Relaxed structures: BaCa4Zn

Films of BaCa4Zn with (110) faces were cut to different thicknesses. Each has the bulk's composition, and bare surfaces. Indices refer to the conventional cell of the ordered crystal (P4/mmm). The in-plane lattice was held at the bulk's, and all atoms relaxed.

BaCa4Zn (P4/mmm), relaxed in PBEsol:
{"group": "P4/mmm", "cell": {"a": 3.821, "c": 15.207}, "sites": [["Ba", "1a", 0, 0, 0], ["Ca", "2g", 0, 0, 0.3892], ["Ca", "2h", 0.5, 0.5, 0.2068], ["Zn", "1d", 0.5, 0.5, 0.5]]}

The (110) surface of BaCa4Zn (P4/mmm), 5.4 Å film, relaxed in r2SCAN:
12
Lattice="16.1141 0 0 0 5.4285 0 0 0 15.7014" pbc="T T F"
Ba 0 2.714 6.187
Ca 3.308 0 6.562
Ca 12.806 0 6.562
Ca 6.216 2.714 6.552
Ca 9.898 2.714 6.552
Zn 8.057 0 6.771
Zn 8.057 2.714 8.93
Ca 6.216 0 9.149
Ca 9.898 0 9.149
Ca 3.308 2.714 9.139
Ca 12.806 2.714 9.139
Ba 0 0 9.515

The (110) surface of BaCa4Zn (P4/mmm), 5.4 Å film, relaxed in PBEsol:
12
Lattice="15.2066 0 0 0 5.403 0 0 0 15.7014" pbc="T T F"
Ba 0 2.702 6.212
Ca 5.819 2.702 6.549
Ca 9.388 2.702 6.549
Ca 3.08 0 6.583
Ca 12.126 0 6.583
Zn 7.603 0 6.78
Zn 7.603 2.702 8.921
Ca 3.08 2.702 9.119
Ca 12.126 2.702 9.119
Ca 5.819 0 9.152
Ca 9.388 0 9.152
Ba 0 0 9.49

The (110) surface of BaCa4Zn (P4/mmm), 8.1 Å film, relaxed in r2SCAN:
18
Lattice="16.1141 0 0 0 5.4285 0 0 0 18.4028" pbc="T T F"
Ba 0 2.714 5.926
Ca 3.366 0 6.512
Ca 12.748 0 6.512
Ca 6.246 2.714 6.659
Ca 9.868 2.714 6.659
Zn 8.057 0 6.754
Ba 0 0 9.201
Ca 6.215 0 9.201
Ca 9.899 0 9.201
Ca 3.211 2.714 9.201
Zn 8.057 2.714 9.201
Ca 12.903 2.714 9.201
Zn 8.057 0 11.649
Ca 6.246 2.714 11.744
Ca 9.868 2.714 11.744
Ca 3.366 0 11.891
Ca 12.748 0 11.891
Ba 0 2.714 12.477

The (110) surface of BaCa4Zn (P4/mmm), 8.1 Å film, relaxed in PBEsol:
18
Lattice="15.2066 0 0 0 5.403 0 0 0 18.4028" pbc="T T F"
Ba 0 2.702 5.985
Ca 3.139 0 6.534
Ca 12.068 0 6.534
Zn 7.603 0 6.743
Ca 5.852 2.702 6.672
Ca 9.355 2.702 6.672
Ba 0 0 9.201
Ca 5.827 0 9.201
Ca 9.379 0 9.201
Ca 2.983 2.702 9.201
Zn 7.603 2.702 9.201
Ca 12.223 2.702 9.201
Zn 7.603 0 11.659
Ca 5.852 2.702 11.731
Ca 9.355 2.702 11.731
Ca 3.139 0 11.869
Ca 12.068 0 11.869
Ba 0 2.702 12.418

The (110) surface of BaCa4Zn (P4/mmm), 10.8 Å film, relaxed in r2SCAN:
24
Lattice="16.1141 0 0 0 5.4285 0 0 0 21.1042" pbc="T T F"
Ba 0 2.714 5.775
Ca 3.405 0 6.458
Ca 12.71 0 6.458
Ca 6.277 2.714 6.659
Ca 9.837 2.714 6.659
Zn 8.057 0 6.787
Ba 0 0 8.988
Ca 3.248 2.714 9.155
Zn 8.057 2.714 9.179
Ca 12.866 2.714 9.155
Ca 6.255 0 9.27
Ca 9.859 0 9.27
Ca 6.255 2.714 11.834
Ca 9.859 2.714 11.834
Ca 3.248 0 11.949
Zn 8.057 0 11.925
Ca 12.866 0 11.949
Ba 0 2.714 12.116
Zn 8.057 2.714 14.317
Ca 6.277 0 14.446
Ca 9.837 0 14.446
Ca 3.405 2.714 14.646
Ca 12.71 2.714 14.646
Ba 0 0 15.329

The (110) surface of BaCa4Zn (P4/mmm), 10.8 Å film, relaxed in PBEsol:
24
Lattice="15.2066 0 0 0 5.403 0 0 0 21.1042" pbc="T T F"
Ba 0 2.702 5.891
Ca 3.182 0 6.477
Ca 12.024 0 6.477
Ca 5.88 2.702 6.669
Ca 9.326 2.702 6.669
Zn 7.603 0 6.794
Ba 0 0 9.031
Ca 3.019 2.702 9.145
Ca 12.188 2.702 9.145
Zn 7.603 2.702 9.183
Ca 5.862 0 9.273
Ca 9.345 0 9.273
Ca 5.862 2.702 11.832
Ca 9.345 2.702 11.832
Zn 7.603 0 11.921
Ca 3.019 0 11.959
Ca 12.188 0 11.959
Ba 0 2.702 12.073
Zn 7.603 2.702 14.31
Ca 5.88 0 14.436
Ca 9.326 0 14.436
Ca 3.182 2.702 14.627
Ca 12.024 2.702 14.627
Ba 0 0 15.213
